Relaxed structures: TaNbPd6

Biaxial strain was applied to TaNbPd6 in the (11-20) plane. Positive strain is tensile. The atoms and the rest of the lattice relaxed, so that the only stress is the imposed one.

TaNbPd6 (P-6m2), -2% biaxial strain in the (11-20) plane, relaxed in r2SCAN:
{"group": "Amm2", "cell": {"a": 4.555, "b": 5.607, "c": 9.347}, "sites": [["Nb", "2a", 0, 0, 0.6661], ["Pd", "2a", 0, 0, 0.1653], ["Pd", "2b", 0.5, 0, 0.8346], ["Pd", "4d", 0, 0.2463, 0.4144], ["Pd", "4e", 0.5, 0.2467, 0.5856], ["Ta", "2b", 0.5, 0, 0.3339]]}

TaNbPd6 (P-6m2), -2% biaxial strain in the (11-20) plane, relaxed in PBEsol:
{"group": "Amm2", "cell": {"a": 4.518, "b": 5.577, "c": 9.298}, "sites": [["Nb", "2a", 0, 0, 0.6661], ["Pd", "2a", 0, 0, 0.1652], ["Pd", "2b", 0.5, 0, 0.8347], ["Pd", "4d", 0, 0.2467, 0.4145], ["Pd", "4e", 0.5, 0.2468, 0.5856], ["Ta", "2b", 0.5, 0, 0.3339]]}

TaNbPd6 (P-6m2), -1% biaxial strain in the (11-20) plane, relaxed in r2SCAN:
{"group": "Amm2", "cell": {"a": 4.601, "b": 5.553, "c": 9.442}, "sites": [["Nb", "2a", 0, 0, 0.6664], ["Pd", "2a", 0, 0, 0.1668], ["Pd", "2b", 0.5, 0, 0.8332], ["Pd", "4d", 0, 0.2472, 0.4152], ["Pd", "4e", 0.5, 0.2474, 0.5847], ["Ta", "2b", 0.5, 0, 0.3336]]}

TaNbPd6 (P-6m2), -1% biaxial strain in the (11-20) plane, relaxed in PBEsol:
{"group": "Amm2", "cell": {"a": 4.564, "b": 5.523, "c": 9.393}, "sites": [["Nb", "2a", 0, 0, 0.6664], ["Pd", "2a", 0, 0, 0.1667], ["Pd", "2b", 0.5, 0, 0.8332], ["Pd", "4d", 0, 0.2475, 0.4153], ["Pd", "4e", 0.5, 0.2475, 0.5847], ["Ta", "2b", 0.5, 0, 0.3336]]}

TaNbPd6 (P-6m2), +1% biaxial strain in the (11-20) plane, relaxed in r2SCAN:
{"group": "Amm2", "cell": {"a": 4.694, "b": 5.466, "c": 9.633}, "sites": [["Nb", "2a", 0, 0, 0.3334], ["Pd", "2a", 0, 0, 0.8307], ["Pd", "2b", 0.5, 0, 0.1692], ["Pd", "4d", 0, 0.2483, 0.5835], ["Pd", "4e", 0.5, 0.2484, 0.4166], ["Ta", "2b", 0.5, 0, 0.6667]]}

TaNbPd6 (P-6m2), +1% biaxial strain in the (11-20) plane, relaxed in PBEsol:
{"group": "Amm2", "cell": {"a": 4.656, "b": 5.438, "c": 9.583}, "sites": [["Nb", "2a", 0, 0, 0.3333], ["Pd", "2a", 0, 0, 0.8309], ["Pd", "2b", 0.5, 0, 0.1691], ["Pd", "4d", 0, 0.2485, 0.5834], ["Pd", "4e", 0.5, 0.2484, 0.4166], ["Ta", "2b", 0.5, 0, 0.6667]]}

TaNbPd6 (P-6m2), +2% biaxial strain in the (11-20) plane, relaxed in r2SCAN:
{"group": "Amm2", "cell": {"a": 4.741, "b": 5.431, "c": 9.729}, "sites": [["Nb", "2a", 0, 0, 0.3337], ["Pd", "2a", 0, 0, 0.8296], ["Pd", "2b", 0.5, 0, 0.1702], ["Pd", "4d", 0, 0.2487, 0.5831], ["Pd", "4e", 0.5, 0.2488, 0.417], ["Ta", "2b", 0.5, 0, 0.6663]]}

TaNbPd6 (P-6m2), +2% biaxial strain in the (11-20) plane, relaxed in PBEsol:
{"group": "Amm2", "cell": {"a": 4.703, "b": 5.403, "c": 9.678}, "sites": [["Nb", "2a", 0, 0, 0.3335], ["Pd", "2a", 0, 0, 0.8299], ["Pd", "2b", 0.5, 0, 0.1701], ["Pd", "4d", 0, 0.2489, 0.583], ["Pd", "4e", 0.5, 0.2488, 0.417], ["Ta", "2b", 0.5, 0, 0.6665]]}

TaNbPd6 (P-6m2), +2% biaxial strain in the (11-20) plane, other dimensions held, relaxed in r2SCAN:
{"group": "Amm2", "cell": {"a": 4.741, "b": 5.507, "c": 9.729}, "sites": [["Nb", "2a", 0, 0, 0.3335], ["Pd", "2a", 0, 0, 0.8302], ["Pd", "2b", 0.5, 0, 0.1696], ["Pd", "4d", 0, 0.2479, 0.5837], ["Pd", "4e", 0.5, 0.2481, 0.4165], ["Ta", "2b", 0.5, 0, 0.6665]]}

TaNbPd6 (P-6m2), +2% biaxial strain in the (11-20) plane, other dimensions held, relaxed in PBEsol:
{"group": "Amm2", "cell": {"a": 4.703, "b": 5.478, "c": 9.678}, "sites": [["Nb", "2a", 0, 0, 0.3334], ["Pd", "2a", 0, 0, 0.8304], ["Pd", "2b", 0.5, 0, 0.1695], ["Pd", "4d", 0, 0.2482, 0.5836], ["Pd", "4e", 0.5, 0.2482, 0.4165], ["Ta", "2b", 0.5, 0, 0.6666]]}
